Relaxed structures: Sn3PtSe8

One point defect at a time was put into Sn3PtSe8: Se vacancy (site 3 of 4); Se vacancy (site 4 of 4); Sn interstitial. The perfect cell has 36 atoms. Its lattice was held, and the atoms relaxed.

A neutral Se vacancy (site 3 of 4) in Sn3PtSe8 (P-3m1), 36-atom cell, spin-polarized, relaxed in r2SCAN+rVV10:
{"group": "P31m", "cell": {"a": 6.576, "c": 24.042}, "sites": [["Pt", "3c", 0, 0.6682, 0.4986], ["Se", "1a", 0, 0, 0.0662], ["Se", "1a", 0, 0, 0.3319], ["Se", "1a", 0, 0, 0.8011], ["Se", "2b", "1/3", "2/3", 0.0663], ["Se", "2b", "1/3", "2/3", 0.331], ["Se", "2b", "1/3", "2/3", 0.5512], ["Se", "2b", "1/3", "2/3", 0.8007], ["Se", "3c", 0, 0.3236, 0.4494], ["Se", "3c", 0, 0.3317, 0.6686], ["Se", "3c", 0, 0.3325, 0.1989], ["Se", "3c", 0, 0.3334, 0.9341], ["Sn", "3c", 0, 0.6659, 0.2648], ["Sn", "3c", 0, 0.6666, 0.0001], ["Sn", "3c", 0, 0.667, 0.7348]]}

A neutral Se vacancy (site 3 of 4) in Sn3PtSe8 (P-3m1), 36-atom cell, spin-polarized, relaxed in rVV10:
{"group": "P31m", "cell": {"a": 6.769, "c": 23.171}, "sites": [["Pt", "3c", 0, 0.3322, 0.5009], ["Se", "1a", 0, 0, 0.1956], ["Se", "1a", 0, 0, 0.6625], ["Se", "1a", 0, 0, 0.9297], ["Se", "2b", "1/3", "2/3", 0.1962], ["Se", "2b", "1/3", "2/3", 0.4461], ["Se", "2b", "1/3", "2/3", 0.6648], ["Se", "2b", "1/3", "2/3", 0.9294], ["Se", "3c", 0, 0.6664, 0.0699], ["Se", "3c", 0, 0.6682, 0.8047], ["Se", "3c", 0, 0.6696, 0.3364], ["Se", "3c", 0, 0.6792, 0.5521], ["Sn", "3c", 0, 0.3334, 0.2658], ["Sn", "3c", 0, 0.3334, 0.9998], ["Sn", "3c", 0, 0.3349, 0.7351]]}

A neutral Se vacancy (site 4 of 4) in Sn3PtSe8 (P-3m1), 36-atom cell, relaxed in r2SCAN+rVV10:
35
Lattice="5.6954 3.2882 0 5.6954 -3.2882 0 0 0 -24.0422" pbc="T T T"
Sn 3.612 -0.096 -24.023
Sn 7.415 -0.093 -24.025
Sn 11.206 -0.097 -24.023
Se 5.499 -1.199 -22.443
Se 9.301 -1.188 -22.436
Se 7.409 2.088 -22.436
Se 7.319 -2.195 -19.434
Se 5.547 0.875 -19.434
Se 9.197 0.936 -19.045
Sn 3.494 0.083 -17.979
Sn 5.607 3 -17.979
Sn 7.322 -0.146 -17.222
Se 1.81 -0.761 -16.13
Se 4.034 1.963 -16.13
Se 4.001 -2.064 -13.33
Se 7.786 -2.045 -13.305
Se 5.91 1.204 -13.305
Pt 5.898 -3.162 -12.053
Pt 3.999 0.127 -12.053
Pt 7.799 0.129 -12.033
Se 2.097 -0.959 -10.782
Se 5.892 -0.972 -10.791
Se 4.005 2.311 -10.782
Se 3.872 -2.139 -7.874
Se 7.67 -2.134 -7.872
Se 5.774 1.148 -7.872
Sn 5.762 -3.239 -6.286
Sn 3.864 0.049 -6.286
Sn 7.66 0.048 -6.28
Se 1.955 -1.051 -4.699
Se 5.75 -1.054 -4.697
Se 9.551 -1.054 -4.699
Se 7.419 -2.284 -1.566
Se 5.52 1.006 -1.566
Se 9.32 1.007 -1.573

A neutral Se vacancy (site 4 of 4) in Sn3PtSe8 (P-3m1), 36-atom cell, relaxed in rVV10:
35
Lattice="5.8625 3.3847 0 5.8625 -3.3847 0 0 0 -23.171" pbc="T T T"
Sn 7.587 -0.122 -23.153
Sn 3.671 -0.124 -23.15
Sn 11.49 -0.127 -23.15
Se 5.608 -1.264 -21.535
Se 9.518 -1.249 -21.521
Se 7.577 2.113 -21.521
Se 7.533 -2.253 -18.772
Se 5.714 0.897 -18.772
Se 9.456 0.957 -18.441
Sn 3.599 0.061 -17.311
Sn 5.752 3.102 -17.311
Sn 7.568 -0.133 -16.55
Se 1.894 -0.815 -15.406
Se 4.14 2.064 -15.406
Se 4.133 -2.116 -12.89
Se 8.025 -2.094 -12.854
Se 6.098 1.243 -12.854
Pt 6.078 -3.249 -11.592
Pt 4.124 0.135 -11.592
Pt 8.04 0.14 -11.574
Se 2.168 -0.983 -10.314
Se 6.076 -0.994 -10.331
Se 4.132 2.385 -10.314
Se 4.026 -2.178 -7.734
Se 7.934 -2.171 -7.732
Se 5.986 1.203 -7.732
Sn 5.965 -3.314 -6.1
Sn 4.012 0.069 -6.1
Sn 7.917 0.069 -6.089
Se 2.04 -1.064 -4.482
Se 5.945 -1.07 -4.477
Se 9.861 -1.07 -4.482
Se 7.591 -2.378 -1.599
Se 5.635 1.01 -1.599
Se 9.551 1.012 -1.607

A neutral Sn interstitial in Sn3PtSe8 (P-3m1), 36-atom cell, relaxed in r2SCAN+rVV10:
{"group": "P31m", "cell": {"a": 6.576, "c": 24.042}, "sites": [["Pt", "1a", 0, 0, 0.505], ["Pt", "2b", "1/3", "2/3", 0.5051], ["Se", "3c", 0, 0.3331, 0.8001], ["Se", "3c", 0, 0.3331, 0.5572], ["Se", "3c", 0, 0.3341, 0.3405], ["Se", "3c", 0, 0.3416, 0.0567], ["Se", "3c", 0, 0.6586, 0.2041], ["Se", "3c", 0, 0.6661, 0.9204], ["Se", "3c", 0, 0.6665, 0.6684], ["Se", "3c", 0, 0.6667, 0.4528], ["Sn", "1a", 0, 0, 0.1305], ["Sn", "1a", 0, 0, 0.2764], ["Sn", "1a", 0, 0, 0.7342], ["Sn", "1a", 0, 0, 0.9845], ["Sn", "2b", "1/3", "2/3", 0.275], ["Sn", "2b", "1/3", "2/3", 0.7343], ["Sn", "2b", "1/3", "2/3", 0.9859]]}

A neutral Sn interstitial in Sn3PtSe8 (P-3m1), 36-atom cell, relaxed in rVV10:
{"group": "P31m", "cell": {"a": 6.769, "c": 23.171}, "sites": [["Pt", "1a", 0, 0, 0.4938], ["Pt", "2b", "1/3", "2/3", 0.4938], ["Se", "3c", 0, 0.333, 0.5483], ["Se", "3c", 0, 0.3344, 0.3369], ["Se", "3c", 0, 0.338, 0.0866], ["Se", "3c", 0, 0.3455, 0.7974], ["Se", "3c", 0, 0.6493, 0.9406], ["Se", "3c", 0, 0.6639, 0.6524], ["Se", "3c", 0, 0.6673, 0.4396], ["Se", "3c", 0, 0.6679, 0.1974], ["Sn", "1a", 0, 0, 0.0211], ["Sn", "1a", 0, 0, 0.2674], ["Sn", "1a", 0, 0, 0.7192], ["Sn", "1a", 0, 0, 0.8709], ["Sn", "2b", "1/3", "2/3", 0.0162], ["Sn", "2b", "1/3", "2/3", 0.2666], ["Sn", "2b", "1/3", "2/3", 0.7226]]}
